Ta2VFeCo2 (C2/m)

Ta2VFeCo2 was modelled from Ta2VFe3 (R-3m) by replacing 66.7% of the Fe by Co in an ordered pattern.

How was it computed?
Structure relaxed by r2SCAN in our DFT code. Relaxed separately: the hybrid HSE06 (our DFT code), PBEsol (our DFT code) and the machine-learned potential PET-OMat-S.

Computing times, on virtual CPUs of a shared AMD EPYC server
Method | k-points | One run
r2SCAN (our DFT code) | 9×9×9 | 82 s on 1 CPU
PBEsol (our DFT code) | 9×9×9 | 67 s on 1 CPU
r2SCAN+SOC (VASP) | 9×9×9 | not given
r2SCAN-L (VASP) | 9×9×9 | not given
HSE06 (our DFT code) | 7×7×7 | 56 s on 4 CPUs
PET-OMat-S | n/a | under 1 s on 1 CPU
PBEsol+DMFT (w2dynamics) | 8×8×8 | not given
One run is the wall time to compute the 6-atom cell from scratch, at fixed geometry with those k-points, plus any analysis of its bands, orbitals and charges, which differs between methods. DMFT's k-points and times are for primitive cells, which can have fewer atoms, and one run covers its bands and all the iterations of its loop.

The properties listed below are for a state with no moment on Co or Fe. HSE06 tends to make a metal's bands too wide and its moments too large, so a GGA is often nearer to measurement. The density of states is a broadened average over interpolated bands, and can be 20% or more from the value at the Fermi level itself.

Where are the atoms?
Monoclinic, C2/m (No. 12), with a = 8.061 Å, b = 4.877 Å, c = 4.679 Å, β = 122.5°
V 2a (0, 0, 0)
Co 4e (1/4, 1/4, 0)
Fe 2c (0, 0, 1/2)
Ta 4i (0.371, 0, 0.624)

What does the calculation predict?
Property | r2SCAN | HSE06 | PBEsol | PET-OMat-S
Formation energy (eV/atom) | −0.111 | 0.204 | −0.304 | −0.253
Volume per atom (Å³) | 12.93 | 12.84 | 12.76 | 13.24
Bulk modulus (GPa) | n/a | 262 | 262 | 203
Density of states within 0.4 eV of E_F (states/eV per atom) | 1.08 | 0.72 | 1.14 | n/a
Shear modulus (GPa) | n/a | 97 | 125 | 89
Debye temperature from elasticity (K) | n/a | 395 | 445 | 380

It has no band gap in r2SCAN, and the states at the Fermi level are mainly Co d and Ta d. It has none in HSE06 either. Dynamical mean-field theory (PBEsol+DMFT in w2dynamics; U = 7.3 eV and J = 0.88 eV on Co d; U = 6.6 eV and J = 0.82 eV on Fe d; U = 4.9 eV and J = 0.64 eV on V d) describes the paramagnet at 600 K. Such results depend on U and J. The paramagnet is a Fermi liquid. It has a mass enhancement of 1.3 and no large unscreened d moment.

What is known of its stability?
At 0 K, r2SCAN finds no imaginary vibration at the zone centre. Its r2SCAN energy of mixing from Ta2VFe3 and Ta2VCo3 in the R-3m structure is +47 meV/atom.